Relaxed structures: In3AlP2As2

One point defect at a time was put into In3AlP2As2: Al-on-As antisite; P-on-In antisite (site 2 of 2); In interstitial. The perfect cell has 32 atoms. Its lattice was held, and the atoms relaxed.

In3AlP2As2 (C2), relaxed in r2SCAN:
{"group": "C2", "cell": {"a": 13.137, "b": 5.896, "c": 5.895, "beta": 116.43}, "sites": [["Al", "2a", 0, 0.0117, 0], ["As", "4c", 0.1195, 0.7637, 0.3562], ["In", "2b", 0, 0.4893, 0.5], ["In", "4c", 0.25, 0.9988, 0.7601], ["P", "4c", 0.1195, 0.2371, 0.8828]]}

In3AlP2As2 (C2), relaxed in PBEsol:
{"group": "C2", "cell": {"a": 13.092, "b": 5.875, "c": 5.874, "beta": 116.43}, "sites": [["Al", "2a", 0, 0.0123, 0], ["As", "4c", 0.1196, 0.7631, 0.3568], ["In", "2b", 0, 0.4888, 0.5], ["In", "4c", 0.25, 0.9987, 0.7605], ["P", "4c", 0.1198, 0.2376, 0.8824]]}

In3AlP2As2 (C2), relaxed in r2SCAN+D3(BJ)-ATM:
{"group": "C2", "cell": {"a": 13.089, "b": 5.875, "c": 5.873, "beta": 116.43}, "sites": [["Al", "2a", 0, 0.0117, 0], ["As", "4c", 0.1195, 0.7637, 0.3562], ["In", "2b", 0, 0.4893, 0.5], ["In", "4c", 0.25, 0.9988, 0.7602], ["P", "4c", 0.1195, 0.2371, 0.8828]]}

A neutral Al-on-As antisite in In3AlP2As2 (C2), 32-atom cell, spin-polarized, relaxed in r2SCAN:
32
Lattice="-2.647 5.8964 5.2672 2.647 5.8964 -5.2672 -7.8862 0 -10.5071" pbc="T T T"
In -3.919 5.9 -11.871
As -6.02 7.275 -11.121
Al -7.881 11.736 -10.487
As -3.183 4.336 -9.906
In -5.288 2.976 -9.149
In -5.323 8.856 -9.136
P -7.264 4.516 -8.666
P -7.291 10.397 -8.611
In -9.176 2.997 -7.875
In -2.63 5.949 -7.904
P -4.607 1.564 -7.126
P -4.571 7.447 -7.127
In -6.58 5.92 -6.64
As -2.019 4.35 -5.892
As -8.666 7.319 -5.864
Al -3.797 2.783 -5.269
Al -3.937 8.782 -5.247
Al -5.788 4.314 -4.652
As 0.754 7.292 -4.647
In -1.358 5.926 -3.896
P -3.278 1.498 -3.358
P -3.316 7.476 -3.363
In 1.274 3.029 -2.631
In -5.29 5.984 -2.625
P -0.687 4.507 -1.891
P -0.569 10.387 -1.844
In -2.635 2.955 -1.357
In -2.554 8.869 -1.365
As -4.716 4.362 -0.597
Al -0.032 5.823 -0.029
As -1.891 7.297 0.624
In -3.941 5.865 1.41

A neutral Al-on-As antisite in In3AlP2As2 (C2), 32-atom cell, spin-polarized, relaxed in PBEsol:
32
Lattice="-2.6371 5.8755 5.2486 2.6371 5.8755 -5.2486 -7.859 0 -10.4709" pbc="T T T"
In -3.906 5.878 -11.83
As -5.995 7.251 -11.08
Al -7.852 11.692 -10.447
As -3.173 4.321 -9.872
In -5.27 2.969 -9.116
In -5.302 8.83 -9.101
P -7.233 4.5 -8.629
P -7.265 10.355 -8.573
In -2.623 5.928 -7.88
In -9.136 2.985 -7.848
P -4.598 1.555 -7.109
P -4.554 7.417 -7.108
In -6.553 5.904 -6.616
As -2.01 4.339 -5.876
As -8.631 7.298 -5.844
Al -3.778 2.763 -5.254
Al -3.923 8.745 -5.231
Al -5.759 4.292 -4.639
As 0.745 7.27 -4.63
In -1.361 5.908 -3.881
P -3.267 1.483 -3.343
P -3.311 7.449 -3.344
In 1.265 3.023 -2.619
In -5.279 5.97 -2.621
P -0.693 4.488 -1.891
P -0.555 10.345 -1.839
In -2.633 2.945 -1.355
In -2.539 8.843 -1.361
As -4.705 4.355 -0.603
Al -0.035 5.798 -0.031
As -1.889 7.275 0.625
In -3.926 5.839 1.411

A neutral Al-on-As antisite in In3AlP2As2 (C2), 32-atom cell, spin-polarized, relaxed in r2SCAN+D3(BJ)-ATM:
32
Lattice="-2.6373 5.8748 5.2479 2.6373 5.8748 -5.2479 -7.8569 0 -10.4684" pbc="T T T"
In -3.904 5.879 -11.828
As -5.998 7.248 -11.08
Al -7.852 11.693 -10.448
As -3.17 4.32 -9.87
In -5.268 2.965 -9.115
In -5.301 8.826 -9.105
P -7.237 4.499 -8.634
P -7.264 10.358 -8.579
In -2.622 5.928 -7.876
In -9.141 2.984 -7.846
P -4.59 1.559 -7.1
P -4.555 7.42 -7.102
In -6.555 5.898 -6.614
As -2.01 4.335 -5.871
As -8.634 7.292 -5.842
Al -3.781 2.774 -5.249
Al -3.923 8.749 -5.229
Al -5.766 4.296 -4.635
As 0.751 7.266 -4.63
In -1.354 5.905 -3.881
P -3.266 1.491 -3.345
P -3.304 7.449 -3.35
In 1.269 3.018 -2.621
In -5.271 5.961 -2.618
P -0.685 4.49 -1.884
P -0.564 10.348 -1.837
In -2.627 2.944 -1.352
In -2.543 8.837 -1.36
As -4.7 4.347 -0.596
Al -0.033 5.801 -0.029
As -1.885 7.27 0.622
In -3.927 5.843 1.405

A neutral P-on-In antisite (site 2 of 2) in In3AlP2As2 (C2), 32-atom cell, spin-polarized, relaxed in r2SCAN:
32
Lattice="-2.647 5.8964 5.2672 2.647 5.8964 -5.2672 -7.8862 0 -10.5071" pbc="T T T"
In -3.838 5.906 -11.915
As -5.945 7.295 -11.134
Al -7.846 5.826 -10.5
As -3.187 4.356 -9.903
In -5.257 2.934 -9.149
In -5.242 8.879 -9.147
P -7.236 4.479 -8.62
P -7.25 10.398 -8.648
In -2.62 5.972 -7.887
P -4.432 1.512 -7.153
P -4.589 7.445 -7.133
In -6.543 5.889 -6.594
As -2.052 4.356 -5.872
As -8.663 7.274 -5.86
Al -3.907 2.87 -5.252
Al -3.979 8.766 -5.255
As -5.755 4.374 -4.582
As 0.706 7.295 -4.64
In -1.401 5.906 -3.859
P -3.298 1.549 -3.374
P -3.455 7.408 -3.354
In 1.323 3.011 -2.634
P -5.267 6.031 -2.62
P -0.636 4.501 -1.859
P -0.65 10.375 -1.887
In -2.644 2.983 -1.36
In -2.63 8.831 -1.358
As -4.778 4.374 -0.658
Al -0.04 11.722 -0.007
As -1.87 7.274 0.62
In -3.99 5.889 1.354
In -1.323 3.005 2.634

A neutral P-on-In antisite (site 2 of 2) in In3AlP2As2 (C2), 32-atom cell, spin-polarized, relaxed in PBEsol:
32
Lattice="-2.6371 5.8755 5.2486 2.6371 5.8755 -5.2486 -7.859 0 -10.4709" pbc="T T T"
In -3.822 5.883 -11.876
As -5.914 7.278 -11.095
Al -7.808 5.803 -10.455
As -3.178 4.34 -9.865
In -5.236 2.916 -9.11
In -5.225 8.857 -9.108
P -7.203 4.456 -8.574
P -7.229 10.362 -8.618
In -2.611 5.952 -7.86
P -4.409 1.491 -7.13
P -4.574 7.414 -7.114
In -6.519 5.872 -6.562
As -2.044 4.34 -5.854
As -8.636 7.251 -5.841
Al -3.896 2.853 -5.232
Al -3.963 8.729 -5.239
As 0.692 7.278 -4.625
As -5.728 4.379 -4.535
In -1.4 5.883 -3.843
P -3.285 1.539 -3.357
P -3.45 7.366 -3.341
In 1.319 3.005 -2.624
P -5.248 5.998 -2.611
P -0.63 4.487 -1.853
P -0.656 10.332 -1.897
In -2.634 2.981 -1.363
In -2.623 8.791 -1.361
As -4.769 4.379 -0.687
Al -0.051 11.678 -0.016
As -1.86 7.251 0.619
In -3.977 5.872 1.339
In -1.319 2.997 2.624

A neutral P-on-In antisite (site 2 of 2) in In3AlP2As2 (C2), 32-atom cell, spin-polarized, relaxed in r2SCAN+D3(BJ)-ATM:
32
Lattice="-2.6373 5.8748 5.2479 2.6373 5.8748 -5.2479 -7.8569 0 -10.4684" pbc="T T T"
In -3.819 5.885 -11.874
As -5.92 7.268 -11.094
Al -7.814 5.804 -10.462
As -3.175 4.341 -9.866
In -5.236 2.923 -9.116
In -5.221 8.848 -9.114
P -7.209 4.461 -8.588
P -7.223 10.359 -8.616
In -2.61 5.952 -7.858
P -4.409 1.506 -7.129
P -4.573 7.418 -7.107
In -6.519 5.866 -6.569
As -2.045 4.341 -5.85
As -8.632 7.246 -5.838
Al -3.893 2.86 -5.233
Al -3.964 8.734 -5.235
As -5.732 4.359 -4.564
As 0.7 7.268 -4.622
In -1.401 5.885 -3.843
P -3.284 1.543 -3.362
P -3.448 7.381 -3.339
In 1.319 3 -2.624
P -5.247 6.011 -2.61
P -0.634 4.484 -1.852
P -0.648 10.336 -1.88
In -2.636 2.973 -1.355
In -2.621 8.798 -1.353
As -4.762 4.359 -0.656
Al -0.043 11.679 -0.007
As -1.862 7.246 0.618
In -3.975 5.866 1.348
In -1.319 2.993 2.624

A neutral In interstitial in In3AlP2As2 (C2), 32-atom cell, relaxed in r2SCAN:
33
Lattice="-2.647 5.8964 5.2672 2.647 5.8964 -5.2672 -7.8862 0 -10.5071" pbc="T T T"
In -6.515 3.009 -13.114
In -3.921 5.9 -11.837
As -6.03 7.251 -11.097
As -3.164 4.35 -9.877
In -5.28 3.009 -9.138
In -5.27 8.797 -9.128
P -7.256 4.531 -8.667
P -7.187 10.361 -8.572
In -2.613 5.96 -7.889
In -9.101 3.005 -7.814
P -4.697 1.613 -7.112
P -4.538 7.433 -7.115
In -6.514 5.903 -6.66
As -2.106 4.339 -5.879
As -8.551 7.314 -5.845
Al -3.985 2.881 -5.266
Al -3.962 8.78 -5.257
Al -10.329 5.8 -5.17
As -5.893 4.282 -4.724
As 0.924 7.166 -4.696
In -1.331 5.814 -3.885
In -1.191 8.843 -3.918
P -3.341 1.563 -3.398
P -3.437 7.377 -3.347
In -5.52 6.005 -2.784
P -0.602 4.472 -1.87
P -0.591 10.479 -1.752
In -2.574 2.95 -1.426
In -2.651 8.86 -1.259
As -4.783 4.465 -0.768
Al -0.033 5.82 -0.015
As -1.864 7.297 0.657
In -3.987 5.995 1.389

A neutral In interstitial in In3AlP2As2 (C2), 32-atom cell, relaxed in PBEsol:
33
Lattice="-2.6371 5.8755 5.2486 2.6371 5.8755 -5.2486 -7.859 0 -10.4709" pbc="T T T"
In -6.497 3.005 -13.07
In -3.905 5.874 -11.799
As -6.003 7.223 -11.052
As -3.147 4.336 -9.839
In -5.262 3.004 -9.109
In -5.256 8.766 -9.087
P -7.232 4.509 -8.629
P -7.165 10.319 -8.536
In -2.6 5.946 -7.862
In -9.066 2.992 -7.777
P -4.682 1.603 -7.099
P -4.517 7.405 -7.09
In -6.491 5.891 -6.645
As -2.099 4.33 -5.865
As -8.517 7.298 -5.831
Al -3.967 2.867 -5.248
Al -10.284 5.776 -5.154
Al -3.932 8.745 -5.233
As -5.879 4.276 -4.707
As 0.912 7.152 -4.671
In -1.333 5.791 -3.871
In -1.205 8.813 -3.913
P -3.328 1.553 -3.383
P -3.419 7.341 -3.321
In -5.503 5.99 -2.78
P -0.604 4.451 -1.868
P -0.59 10.425 -1.758
In -2.571 2.942 -1.425
In -2.647 8.824 -1.253
As -4.76 4.46 -0.777
Al -0.034 5.792 -0.014
As -1.858 7.273 0.662
In -3.976 5.97 1.381

A neutral In interstitial in In3AlP2As2 (C2), 32-atom cell, relaxed in r2SCAN+D3(BJ)-ATM:
33
Lattice="-2.6373 5.8748 5.2479 2.6373 5.8748 -5.2479 -7.8569 0 -10.4684" pbc="T T T"
In -6.494 2.999 -13.066
In -3.908 5.875 -11.791
As -6.01 7.225 -11.058
As -3.147 4.334 -9.837
In -5.259 3.001 -9.105
In -5.253 8.76 -9.092
P -7.229 4.515 -8.635
P -7.162 10.319 -8.537
In -2.599 5.939 -7.857
In -9.065 2.995 -7.786
P -4.683 1.606 -7.087
P -4.517 7.405 -7.086
In -6.488 5.884 -6.638
As -2.098 4.323 -5.857
As -8.516 7.29 -5.824
Al -3.968 2.868 -5.246
Al -3.94 8.748 -5.234
Al -10.283 5.778 -5.149
As -5.875 4.265 -4.708
As 0.923 7.14 -4.68
In -1.328 5.795 -3.871
In -1.189 8.81 -3.905
P -3.328 1.557 -3.384
P -3.428 7.345 -3.33
In -5.506 5.985 -2.78
P -0.602 4.456 -1.864
P -0.587 10.438 -1.745
In -2.568 2.942 -1.421
In -2.642 8.826 -1.256
As -4.765 4.456 -0.771
Al -0.035 5.799 -0.016
As -1.858 7.271 0.656
In -3.974 5.971 1.383
